Relaxed structures: CaLaAuCu

One point defect at a time was put into CaLaAuCu: Au-on-La antisite; Au vacancy; La-on-Au antisite. The perfect cell has 32 atoms. Its lattice was held, and the atoms relaxed.

A neutral Au-on-La antisite in CaLaAuCu (F-43m), 32-atom cell, relaxed in r2SCAN:
{"group": "F-43m", "cell": {"a": 14.581}, "sites": [["Au", "4d", 0.25, 0.25, 0.75], ["Au", "16e", 0.1189, 0.1189, 0.8811], ["Au", "16e", 0.1272, 0.1272, 0.3728], ["Ca", "4a", 0, 0, 0], ["Ca", "4b", 0, 0, 0.5], ["Ca", "24g", 0.0202, 0.25, 0.75], ["Cu", "16e", 0.1226, 0.1226, 0.6226], ["Cu", "16e", 0.1267, 0.1267, 0.1267], ["La", "4c", 0.25, 0.25, 0.25], ["La", "24f", 0, 0, 0.2514]]}

A neutral Au-on-La antisite in CaLaAuCu (F-43m), 32-atom cell, relaxed in PBEsol:
{"group": "F-43m", "cell": {"a": 14.401}, "sites": [["Au", "4d", 0.25, 0.25, 0.75], ["Au", "16e", 0.1217, 0.1217, 0.8783], ["Au", "16e", 0.1272, 0.1272, 0.3728], ["Ca", "4a", 0, 0, 0], ["Ca", "4b", 0, 0, 0.5], ["Ca", "24g", 0.0151, 0.25, 0.75], ["Cu", "16e", 0.127, 0.127, 0.127], ["Cu", "16e", 0.1279, 0.1279, 0.6279], ["La", "4c", 0.25, 0.25, 0.25], ["La", "24f", 0, 0, 0.2511]]}

A neutral Au vacancy in CaLaAuCu (F-43m), 32-atom cell, relaxed in r2SCAN:
{"group": "F-43m", "cell": {"a": 14.581}, "sites": [["Au", "4b", 0, 0, 0.5], ["Au", "24g", 0.0021, 0.25, 0.75], ["Ca", "16e", 0.1253, 0.1253, 0.6253], ["Ca", "16e", 0.1259, 0.1259, 0.1259], ["Cu", "4c", 0.25, 0.25, 0.25], ["Cu", "4d", 0.25, 0.25, 0.75], ["Cu", "24f", 0, 0, 0.249], ["La", "16e", 0.1246, 0.1246, 0.8754], ["La", "16e", 0.1254, 0.1254, 0.3746]]}

A neutral Au vacancy in CaLaAuCu (F-43m), 32-atom cell, relaxed in PBEsol:
{"group": "F-43m", "cell": {"a": 14.401}, "sites": [["Au", "4b", 0, 0, 0.5], ["Au", "24g", 0.0021, 0.25, 0.75], ["Ca", "16e", 0.1253, 0.1253, 0.6253], ["Ca", "16e", 0.1254, 0.1254, 0.1254], ["Cu", "4c", 0.25, 0.25, 0.25], ["Cu", "4d", 0.25, 0.25, 0.75], ["Cu", "24f", 0, 0, 0.25], ["La", "16e", 0.1246, 0.1246, 0.8754], ["La", "16e", 0.1257, 0.1257, 0.3743]]}

A neutral La-on-Au antisite in CaLaAuCu (F-43m), 32-atom cell, relaxed in r2SCAN:
{"group": "F-43m", "cell": {"a": 14.581}, "sites": [["Au", "4b", 0, 0, 0.5], ["Au", "24g", 0.0003, 0.25, 0.75], ["Ca", "16e", 0.1238, 0.1238, 0.6238], ["Ca", "16e", 0.1345, 0.1345, 0.1345], ["Cu", "4c", 0.25, 0.25, 0.25], ["Cu", "4d", 0.25, 0.25, 0.75], ["Cu", "24f", 0, 0, 0.2345], ["La", "4a", 0, 0, 0], ["La", "16e", 0.1236, 0.1236, 0.3764], ["La", "16e", 0.1296, 0.1296, 0.8704]]}

A neutral La-on-Au antisite in CaLaAuCu (F-43m), 32-atom cell, relaxed in PBEsol:
{"group": "F-43m", "cell": {"a": 14.401}, "sites": [["Au", "4b", 0, 0, 0.5], ["Au", "24g", 0.0005, 0.25, 0.75], ["Ca", "16e", 0.1242, 0.1242, 0.6242], ["Ca", "16e", 0.134, 0.134, 0.134], ["Cu", "4c", 0.25, 0.25, 0.25], ["Cu", "4d", 0.25, 0.25, 0.75], ["Cu", "24f", 0, 0, 0.2369], ["La", "4a", 0, 0, 0], ["La", "16e", 0.1237, 0.1237, 0.3763], ["La", "16e", 0.1284, 0.1284, 0.8716]]}
